Relaxed structures: Mn8InCo15Si8

A second In atom was put on Co sites at different distances from the first, in In-doped MnCo2Si. All runs used one cell of 32 atoms, in which the atoms and the lattice relaxed.

Mn8InCo15Si8 (F-43m), spin-polarized, relaxed in r2SCAN:
{"group": "F-43m", "cell": {"a": 11.359}, "sites": [["Co", "4b", 0, 0, 0.5], ["Co", "4c", 0.25, 0.25, 0.25], ["Co", "4d", 0.25, 0.25, 0.75], ["Co", "24f", 0, 0, 0.2474], ["Co", "24g", 0.0012, 0.25, 0.75], ["In", "4a", 0, 0, 0], ["Mn", "16e", 0.1233, 0.1233, 0.6233], ["Mn", "16e", 0.132, 0.132, 0.132], ["Si", "16e", 0.1236, 0.1236, 0.3764], ["Si", "16e", 0.1354, 0.1354, 0.8646]]}

Mn8InCo15Si8 (F-43m), spin-polarized, relaxed in PBEsol:
{"group": "F-43m", "cell": {"a": 11.254}, "sites": [["Co", "4b", 0, 0, 0.5], ["Co", "4c", 0.25, 0.25, 0.25], ["Co", "4d", 0.25, 0.25, 0.75], ["Co", "24f", 0, 0, 0.2499], ["Co", "24g", 0.0007, 0.25, 0.75], ["In", "4a", 0, 0, 0], ["Mn", "16e", 0.1236, 0.1236, 0.6236], ["Mn", "16e", 0.1298, 0.1298, 0.1298], ["Si", "16e", 0.1238, 0.1238, 0.3762], ["Si", "16e", 0.1336, 0.1336, 0.8664]]}

Mn8InCo15Si8 (F-43m), spin-polarized, relaxed in r2SCAN+rVV10:
{"group": "F-43m", "cell": {"a": 11.329}, "sites": [["Co", "4b", 0, 0, 0.5], ["Co", "4c", 0.25, 0.25, 0.25], ["Co", "4d", 0.25, 0.25, 0.75], ["Co", "24f", 0, 0, 0.2474], ["Co", "24g", 0.0011, 0.25, 0.75], ["In", "4a", 0, 0, 0], ["Mn", "16e", 0.1233, 0.1233, 0.6233], ["Mn", "16e", 0.1319, 0.1319, 0.1319], ["Si", "16e", 0.1236, 0.1236, 0.3764], ["Si", "16e", 0.1353, 0.1353, 0.8647]]}

Mn4InCo7Si4 (Immm), close pair, spin-polarized, relaxed in r2SCAN:
{"group": "Immm", "cell": {"a": 8.075, "b": 8.141, "c": 11.584}, "sites": [["Co", "4i", 0, 0, 0.1272], ["Co", "4i", 0, 0, 0.3751], ["Co", "4j", 0, 0.5, 0.1259], ["Co", "16o", 0.2454, 0.2511, 0.3762], ["In", "4j", 0, 0.5, 0.3704], ["Mn", "4e", 0.2271, 0, 0], ["Mn", "4f", 0.2446, 0.5, 0], ["Mn", "8l", 0, 0.2411, 0.2406], ["Si", "4g", 0, 0.2546, 0], ["Si", "4h", 0, 0.215, 0.5], ["Si", "8m", 0.2333, 0, 0.2635]]}

Mn4InCo7Si4 (Immm), close pair, spin-polarized, relaxed in PBEsol:
{"group": "Immm", "cell": {"a": 8.041, "b": 8.101, "c": 11.35}, "sites": [["Co", "4i", 0, 0, 0.3736], ["Co", "4j", 0, 0.5, 0.1251], ["Co", "4j", 0, 0.5, 0.3749], ["Co", "16o", 0.2483, 0.2509, 0.1245], ["In", "4i", 0, 0, 0.128], ["Mn", "4e", 0.2337, 0.5, 0.5], ["Mn", "4f", 0.2438, 0, 0.5], ["Mn", "8l", 0, 0.2581, 0.257], ["Si", "4g", 0, 0.2831, 0], ["Si", "4h", 0, 0.2452, 0.5], ["Si", "8m", 0.2338, 0.5, 0.2392]]}

Mn4InCo7Si4 (Immm), close pair, spin-polarized, relaxed in r2SCAN+rVV10:
{"group": "Immm", "cell": {"a": 8.055, "b": 8.119, "c": 11.542}, "sites": [["Co", "4i", 0, 0, 0.1269], ["Co", "4i", 0, 0, 0.3751], ["Co", "4j", 0, 0.5, 0.1261], ["Co", "16o", 0.2456, 0.2511, 0.3762], ["In", "4j", 0, 0.5, 0.3704], ["Mn", "4e", 0.2274, 0, 0], ["Mn", "4f", 0.2446, 0.5, 0], ["Mn", "8l", 0, 0.2411, 0.2408], ["Si", "4g", 0, 0.2546, 0], ["Si", "4h", 0, 0.2154, 0.5], ["Si", "8m", 0.2333, 0, 0.2631]]}

Mn4InCo7Si4 (Amm2), middle pair, spin-polarized, relaxed in r2SCAN:
{"group": "Amm2", "cell": {"a": 3.988, "b": 8.061, "c": 11.853}, "sites": [["Co", "2a", 0, 0, 0.1217], ["Co", "2a", 0, 0, 0.6296], ["Co", "2a", 0, 0, 0.8742], ["Co", "4e", 0.5, 0.2422, 0.3757], ["Co", "4e", 0.5, 0.2476, 0.1242], ["In", "2a", 0, 0, 0.377], ["Mn", "2b", 0.5, 0, 0.5188], ["Mn", "2b", 0.5, 0, 0.9931], ["Mn", "4d", 0, 0.2407, 0.7451], ["Si", "2b", 0.5, 0, 0.2216], ["Si", "2b", 0.5, 0, 0.7541], ["Si", "4d", 0, 0.2311, 0.01]]}

Mn4InCo7Si4 (Amm2), middle pair, spin-polarized, relaxed in PBEsol:
{"group": "Amm2", "cell": {"a": 3.979, "b": 8.038, "c": 11.553}, "sites": [["Co", "2a", 0, 0, 0.3756], ["Co", "2a", 0, 0, 0.6249], ["Co", "2a", 0, 0, 0.8728], ["Co", "4e", 0.5, 0.2489, 0.3759], ["Co", "4e", 0.5, 0.2493, 0.1241], ["In", "2a", 0, 0, 0.124], ["Mn", "2b", 0.5, 0, 0.5043], ["Mn", "2b", 0.5, 0, 0.9864], ["Mn", "4d", 0, 0.2397, 0.7531], ["Si", "2b", 0.5, 0, 0.2738], ["Si", "2b", 0.5, 0, 0.7466], ["Si", "4d", 0, 0.2307, 0.4926]]}

Mn4InCo7Si4 (Amm2), middle pair, spin-polarized, relaxed in r2SCAN+rVV10:
{"group": "Amm2", "cell": {"a": 3.978, "b": 8.037, "c": 11.815}, "sites": [["Co", "2a", 0, 0, 0.1295], ["Co", "2a", 0, 0, 0.3743], ["Co", "2a", 0, 0, 0.6219], ["Co", "4e", 0.5, 0.2422, 0.8757], ["Co", "4e", 0.5, 0.2478, 0.6242], ["In", "2a", 0, 0, 0.8769], ["Mn", "2b", 0.5, 0, 0.0185], ["Mn", "2b", 0.5, 0, 0.4932], ["Mn", "4d", 0, 0.2408, 0.2452], ["Si", "2b", 0.5, 0, 0.254], ["Si", "2b", 0.5, 0, 0.722], ["Si", "4d", 0, 0.2313, 0.5098]]}

Mn4InCo7Si4 (Fd-3m), far pair, spin-polarized, relaxed in r2SCAN:
{"group": "Fd-3m", "origin": 2, "cell": {"a": 11.487}, "sites": [["Co", "8b", 0.125, 0.125, 0.625], ["Co", "48f", 0.125, 0.375, 0.375], ["In", "8a", 0.125, 0.125, 0.125], ["Mn", "16c", 0, 0, 0], ["Mn", "16d", 0, 0, 0.5], ["Si", "32e", 0.0096, 0.0096, 0.7404]]}

Mn4InCo7Si4 (Fd-3m), far pair, spin-polarized, relaxed in PBEsol:
{"group": "Fd-3m", "origin": 2, "cell": {"a": 11.395}, "sites": [["Co", "8b", 0.125, 0.125, 0.625], ["Co", "48f", 0.1248, 0.375, 0.875], ["In", "8a", 0.125, 0.125, 0.125], ["Mn", "16c", 0, 0, 0], ["Mn", "16d", 0, 0, 0.5], ["Si", "32e", 0.0093, 0.0093, 0.7407]]}

Mn4InCo7Si4 (Fd-3m), far pair, spin-polarized, relaxed in r2SCAN+rVV10:
{"group": "Fd-3m", "origin": 2, "cell": {"a": 11.453}, "sites": [["Co", "8b", 0.125, 0.125, 0.625], ["Co", "48f", 0.125, 0.375, 0.375], ["In", "8a", 0.125, 0.125, 0.125], ["Mn", "16c", 0, 0, 0], ["Mn", "16d", 0, 0, 0.5], ["Si", "32e", 0.0094, 0.0094, 0.7406]]}
